Relaxed structures: SnSSe

In SnSSe, every Sn atom was replaced by Ti, Ge, Zr or Hf. Each began in the structure of SnSSe, and the atoms and the lattice relaxed within its symmetry.

SnSSe (P2/m), relaxed in LDA (our DFT code):
{"group": "P2/m", "cell": {"a": 5.825, "b": 3.717, "c": 6.426, "beta": 90.63}, "sites": [["S", "2n", 0.2471, 0.5, 0.1695], ["Se", "2m", 0.2756, 0, 0.6693], ["Sn", "1a", 0, 0, 0], ["Sn", "1f", 0, 0.5, 0.5]]}

SnSSe (P2/m), relaxed in optB88-vdW (SIESTA):
{"group": "P2/m", "cell": {"a": 5.894, "b": 3.851, "c": 6.662, "beta": 90.74}, "sites": [["S", "2n", 0.2502, 0.5, 0.1695], ["Se", "2m", 0.2787, 0, 0.6699], ["Sn", "1a", 0, 0, 0], ["Sn", "1f", 0, 0.5, 0.5]]}

TiSSe (P2/m), relaxed in r2SCAN+D3(BJ) (our DFT code):
{"group": "P2/m", "cell": {"a": 5.921, "b": 3.458, "c": 6.0, "beta": 90.97}, "sites": [["S", "2n", 0.231, 0.5, 0.1713], ["Se", "2m", 0.2645, 0, 0.6711], ["Ti", "1a", 0, 0, 0], ["Ti", "1f", 0, 0.5, 0.5]]}

TiSSe (P2/m), relaxed in optB88-vdW (SIESTA):
{"group": "P2/m", "cell": {"a": 5.929, "b": 3.483, "c": 6.039, "beta": 91.11}, "sites": [["S", "2n", 0.2341, 0.5, 0.172], ["Se", "2m", 0.2691, 0, 0.6716], ["Ti", "1a", 0, 0, 0], ["Ti", "1f", 0, 0.5, 0.5]]}

GeSSe (P2/m), relaxed in r2SCAN+D3(BJ) (our DFT code):
{"group": "P2/m", "cell": {"a": 6.038, "b": 3.507, "c": 6.052, "beta": 90.68}, "sites": [["Ge", "1a", 0, 0, 0], ["Ge", "1f", 0, 0.5, 0.5], ["S", "2n", 0.2239, 0.5, 0.1709], ["Se", "2m", 0.2508, 0, 0.6692]]}

GeSSe (P2/m), relaxed in LDA (our DFT code):
{"group": "P2/m", "cell": {"a": 5.818, "b": 3.457, "c": 6.017, "beta": 90.48}, "sites": [["Ge", "1a", 0, 0, 0], ["Ge", "1f", 0, 0.5, 0.5], ["S", "2n", 0.2334, 0.5, 0.17], ["Se", "2m", 0.263, 0, 0.6696]]}

GeSSe (P2/m), relaxed in optB88-vdW (SIESTA):
{"group": "P2/m", "cell": {"a": 5.897, "b": 3.596, "c": 6.232, "beta": 90.65}, "sites": [["Ge", "1a", 0, 0, 0], ["Ge", "1f", 0, 0.5, 0.5], ["S", "2n", 0.2369, 0.5, 0.1698], ["Se", "2m", 0.2659, 0, 0.6699]]}

ZrSSe (P2/m), relaxed in optB88-vdW (SIESTA):
{"group": "P2/m", "cell": {"a": 6.02, "b": 3.731, "c": 6.457, "beta": 91.23}, "sites": [["S", "2n", 0.2371, 0.5, 0.1719], ["Se", "2m", 0.2707, 0, 0.6718], ["Zr", "1a", 0, 0, 0], ["Zr", "1f", 0, 0.5, 0.5]]}

HfSSe (P2/m), relaxed in optB88-vdW (SIESTA):
{"group": "P2/m", "cell": {"a": 6.028, "b": 3.7, "c": 6.402, "beta": 91.22}, "sites": [["Hf", "1a", 0, 0, 0], ["Hf", "1f", 0, 0.5, 0.5], ["S", "2n", 0.2345, 0.5, 0.1719], ["Se", "2m", 0.2675, 0, 0.6716]]}

ZrSSe (P2/m), held on the lattice of SnSSe, relaxed in r2SCAN+D3(BJ) (our DFT code):
{"group": "P2/m", "cell": {"a": 6.117, "b": 3.747, "c": 6.469, "beta": 90.72}, "sites": [["S", "2n", 0.2288, 0.5, 0.1699], ["Se", "2m", 0.2617, 0, 0.6691], ["Zr", "1a", 0, 0, 0], ["Zr", "1f", 0, 0.5, 0.5]]}

ZrSSe (P2/m), held on the lattice of SnSSe, relaxed in PBE+D3(BJ) (VASP):
{"group": "P2/m", "cell": {"a": 5.928, "b": 3.759, "c": 6.489, "beta": 90.6}, "sites": [["S", "2n", 0.2358, 0.5, 0.1693], ["Se", "2m", 0.2706, 0, 0.6687], ["Zr", "1a", 0, 0, 0], ["Zr", "1f", 0, 0.5, 0.5]]}

ZrSSe (P2/m), held on the lattice of SnSSe, relaxed in optB88-vdW (SIESTA):
{"group": "P2/m", "cell": {"a": 5.891, "b": 3.853, "c": 6.66, "beta": 90.72}, "sites": [["S", "2n", 0.2324, 0.5, 0.1699], ["Se", "2m", 0.267, 0, 0.6691], ["Zr", "1a", 0, 0, 0], ["Zr", "1f", 0, 0.5, 0.5]]}
